HgZnOS (P3m1)

The starting structure is that of ZnO (P6_3mc), with 1/2 of the Zn replaced by Hg and 1/2 of the O replaced by S in one ordered arrangement.

Method
Structure relaxed by PBEsol in the program VASP. Relaxed separately: the machine-learned potential MACE-MPA-0.

Computing times, on virtual CPUs of a shared server
Method | k-points | One run
PBEsol (VASP) | 11×11×6 | 66 s on 1 CPU
r2SCAN+rVV10 (VASP) | 11×11×6 | 15 min on 1 CPU
MACE-MPA-0 | n/a | under 1 s on 1 CPU
One run is the wall time to compute the 4-atom cell from scratch, at fixed geometry with those k-points, plus any analysis of its bands, orbitals and charges, which differs between methods.

A machine-learned potential finds that this structure, once disturbed, distorts and gains at least 124 meV per atom. The density of states is a broadened average over interpolated bands, and can be 20% or more from the value at the Fermi level itself. The formation energy's elemental references include the S8 molecule. The Fermi velocity is from interpolated bands, which at times puts it 10 to 20% too low.

Structure
Trigonal, P3m1 (No. 156), with a = 3.574 Å, c = 6.428 Å
O 1b (1/3, 2/3, 0.899)
S 1a (0, 0, 0.333)
Zn 1a (0, 0, 0.975)
Hg 1b (1/3, 2/3, 0.554)

Stability
At 0 K, MACE-MPA-0 finds it unstable against strain.

Properties
Property | PBEsol | MACE-MPA-0
Formation energy (eV/atom) | −0.481 | −0.508
Volume per atom (Å³) | 17.77 | 19.06
Density of states at E_F (states/eV per atom) | 0.19 | n/a
Mean Fermi velocity (10⁵ m/s) | 2.0 | n/a

It has no band gap in PBEsol, and the states at the Fermi level are mainly S p.